Monoclinic YLuFe2CGe2 from first principles

This crystal was derived from YScFe2CGe2 (Cm) by replacing Sc by Lu.

Method
VASP relaxed the cell in r2SCAN, with PBE PAW potentials (C, Fe, Ge_d, Y_sv, Lu), a 520 eV cutoff, Gaussian smearing of 0.1 eV. A copy was also relaxed with PBEsol (VASP) and the machine-learned potential PET-OMat-S.

Computing times, on virtual CPUs of a shared AMD EPYC server
Method | k-points | One run
r2SCAN (VASP) | 12×12×8 | not given
PBEsol (VASP) | 12×12×8 | not given
PET-OMat-S | n/a | under 1 s on 1 CPU
PBEsol+DMFT (w2dynamics) | 10×10×10 | 16 min on 8 CPUs
One run is the wall time to compute the 7-atom cell from scratch, at fixed geometry with those k-points, plus any analysis of its bands, orbitals and charges, which differs between methods. DMFT's k-points and times are for primitive cells, which can have fewer atoms, and one run covers its bands and all the iterations of its loop.

The properties listed below are for a state with no moment on Fe. The formation energy's elemental references include diamond-cubic C. The density of states is a broadened average over interpolated bands, and can be 20% or more from the value at the Fermi level itself.

Structure
The crystal is monoclinic (Cm). Its primitive cell in extended XYZ format, in Å:
7
Lattice="5.2844 -1.9637 -0.0219 5.2844 1.9637 -0.0219 -4.1617 0 5.2792" pbc="T T T"
C 4.697 0 1.538
Lu -1.192 0 3.034
Fe 3.004 0 1.038
Fe 6.406 0 1.979
Ge 1.765 0 3.038
Ge 3.476 0 5.236
Y -4.14 0 5.277

Stability
At 0 K, PET-OMat-S finds no imaginary vibration in a supercell of 56 atoms.

Properties
Property | Method and value
Formation energy (eV/atom) | r2SCAN gives −0.543, PBEsol gives −0.679, PET-OMat-S gives −0.619
Volume per atom (Å³) | r2SCAN gives 15.60, PBEsol gives 15.25, PET-OMat-S gives 15.79
Bulk modulus (GPa) | PET-OMat-S gives 117
Density of states at E_F (states/eV per atom) | r2SCAN gives 0.49, PBEsol gives 0.52

It has no band gap in r2SCAN, and the states at the Fermi level are mainly Fe d. Dynamical mean-field theory (PBEsol+DMFT in w2dynamics; U = 6.6 eV and J = 0.82 eV on Fe d; no 4f states) describes the paramagnet at 600 K. Such results depend on U and J. The paramagnet is a Fermi liquid. It has a mass enhancement of 1.2 and no large unscreened d moment.